Relaxed structures: Mn2SnS4

In Mn2SnS4, one S atom in 16 (5-fold site) was replaced by N, P or Br. All runs used one cell of 28 atoms, in which the atoms and the lattice relaxed.

Mn2SnS4 (Cmmm), spin-polarized, relaxed in r2SCAN:
{"group": "Cmmm", "cell": {"a": 7.361, "b": 10.434, "c": 3.665}, "sites": [["Mn", "4e", 0.25, 0.25, 0], ["S", "4g", 0.2436, 0.5, 0], ["S", "4j", 0, 0.256, 0.5], ["Sn", "2c", 0, 0.5, 0.5]]}

N substituting for S (5-fold site) in Mn2SnS4 (Cmmm), 1 in 16, spin-polarized, relaxed in r2SCAN:
28
Lattice="0 0 7.2867 7.2334 0.0013 3.6434 0.0018 10.3368 -3.6434" pbc="T T T"
S 0.194 7.736 -1.822
Mn 2.135 7.704 -0.312
Mn 1.812 2.567 0.009
S 1.805 5.189 0.003
S 1.833 10.29 0.013
S 5.407 10.294 0.012
S 3.616 2.486 1.822
S 0.004 2.68 1.822
Sn 0.007 5.246 1.822
Sn 7.226 5.252 1.822
S 3.625 7.759 1.822
Sn 3.621 10.318 1.822
Mn 1.812 2.567 3.634
Mn 5.422 2.568 3.633
S 1.805 5.189 3.641
S 5.428 5.188 3.642
S 1.833 10.29 3.63
S 5.407 10.294 3.631
Mn 2.135 7.704 3.955
Mn 5.101 7.705 3.956
S 3.617 2.532 5.465
S 7.032 7.736 5.465
N 3.623 8.059 5.465
Sn 3.62 10.244 5.465
Mn 5.101 7.705 6.974
Mn 5.422 2.568 7.297
S 5.428 5.188 7.288
S 7.231 2.684 9.108

N substituting for S (5-fold site) in Mn2SnS4 (Cmmm), 1 in 16, spin-polarized, relaxed in PBEsol:
28
Lattice="0 0 7.162 7.0332 -0.0001 3.581 -0.0001 10.0929 -3.581" pbc="T T T"
S 0.265 7.617 -1.791
Mn 2.148 7.498 -0.325
Mn 1.752 2.508 0.002
S 1.82 5.066 -0.002
S 1.719 10.037 0.006
S 5.314 10.037 0.006
S 3.517 2.509 1.791
S 0.005 2.57 1.791
Sn 0.016 5.145 1.791
Sn 7.017 5.144 1.791
S 3.516 7.522 1.791
Sn 3.516 10.074 1.791
Mn 1.752 2.508 3.579
Mn 5.281 2.508 3.579
S 1.82 5.066 3.583
S 5.213 5.066 3.583
S 1.719 10.037 3.575
S 5.314 10.037 3.575
Mn 2.148 7.498 3.906
Mn 4.886 7.498 3.906
S 3.517 2.528 5.372
S 6.768 7.618 5.372
N 3.516 7.797 5.372
Sn 3.517 10.05 5.372
Mn 4.886 7.498 6.837
Mn 5.281 2.508 7.164
S 5.213 5.066 7.16
S 7.028 2.57 8.953

P substituting for S (5-fold site) in Mn2SnS4 (Cmmm), 1 in 16, spin-polarized, relaxed in r2SCAN:
28
Lattice="0 0 7.3284 7.3182 -0.0005 3.6642 -0.0006 10.4187 -3.6642" pbc="T T T"
S 1.791 5.221 -0.001
Mn 1.865 7.814 -0.023
S 3.659 2.506 1.832
S 0.002 2.679 1.832
Sn 0.003 5.218 1.832
Sn 7.315 5.217 1.832
S 0.038 7.762 1.832
S 7.28 7.761 1.832
S 3.658 7.868 1.832
S 1.849 0.013 3.693
S 5.468 0.013 3.693
Mn 1.831 2.59 3.667
Mn 5.487 2.589 3.667
S 1.791 5.221 3.665
S 5.527 5.22 3.665
Mn 1.865 7.814 3.688
Mn 5.452 7.814 3.687
Sn 3.659 0.012 5.496
S 3.659 2.565 5.496
P 3.658 7.844 5.496
Sn 3.658 10.364 5.496
S 1.849 0.013 7.3
S 5.468 0.013 7.3
Mn 1.831 2.59 7.326
Mn 5.487 2.589 7.326
S 5.527 5.22 7.327
Mn 5.452 7.814 7.306
S 7.317 2.678 9.161

P substituting for S (5-fold site) in Mn2SnS4 (Cmmm), 1 in 16, spin-polarized, relaxed in PBEsol:
{"group": "Fmm2", "cell": {"a": 7.194, "b": 14.121, "c": 20.4}, "sites": [["Mn", "16e", 0.2437, 0.1214, 0.3749], ["Mn", "16e", 0.2492, 0.1249, 0.6245], ["P", "4a", 0, 0, 0.3722], ["S", "4a", 0, 0, 0.1255], ["S", "4a", 0, 0, 0.6228], ["S", "4a", 0, 0, 0.8754], ["S", "8c", 0, 0.2481, 0.8752], ["S", "8c", 0, 0.2498, 0.126], ["S", "16e", 0.2471, 0.1289, 0.0005], ["S", "16e", 0.2496, 0.122, 0.7508], ["Sn", "4a", 0, 0, 0.0007], ["Sn", "4a", 0, 0, 0.4967], ["Sn", "8c", 0, 0.2499, 0.2507]]}

Br substituting for S (5-fold site) in Mn2SnS4 (Cmmm), 1 in 16, spin-polarized, relaxed in r2SCAN:
28
Lattice="0 0 7.3709 7.467 0 3.6854 0 10.3723 -3.6854" pbc="T T T"
S 0.081 7.745 -1.843
S 1.798 5.202 0.027
S 1.917 10.35 0.015
S 5.549 10.35 0.015
Mn 1.752 7.812 0.134
Mn 5.715 7.812 0.134
Sn 3.733 0.134 1.843
S 3.732 2.634 1.843
S 3.733 7.817 1.843
Mn 1.752 7.812 3.551
Mn 5.715 7.812 3.551
Mn 1.862 2.599 3.692
Mn 5.61 2.598 3.692
S 1.798 5.202 3.658
S 5.668 5.202 3.658
S 1.917 10.35 3.671
S 5.549 10.35 3.67
Sn 3.733 0.008 5.528
S 0.011 2.614 5.528
S 3.732 2.558 5.528
S 7.454 2.614 5.528
Sn 0.032 5.153 5.528
Sn 7.434 5.153 5.528
Br 3.733 7.561 5.528
S 7.385 7.745 5.528
Mn 1.862 2.599 7.364
Mn 5.61 2.598 7.365
S 5.668 5.202 7.398

Br substituting for S (5-fold site) in Mn2SnS4 (Cmmm), 1 in 16, spin-polarized, relaxed in PBEsol:
{"group": "Fmm2", "cell": {"a": 7.255, "b": 14.503, "c": 20.289}, "sites": [["Br", "4a", 0, 0, 0.1345], ["Mn", "16e", 0.2278, 0.1356, 0.6232], ["Mn", "16e", 0.2497, 0.1253, 0.3746], ["S", "4a", 0, 0, 0.3741], ["S", "4a", 0, 0, 0.625], ["S", "4a", 0, 0, 0.8719], ["S", "8c", 0, 0.2419, 0.1246], ["S", "8c", 0, 0.2491, 0.3771], ["S", "16e", 0.2447, 0.1252, 0.7491], ["S", "16e", 0.249, 0.1253, 0.0011], ["Sn", "4a", 0, 0, 0.4994], ["Sn", "4a", 0, 0, 0.9949], ["Sn", "8c", 0, 0.2468, 0.2524]]}
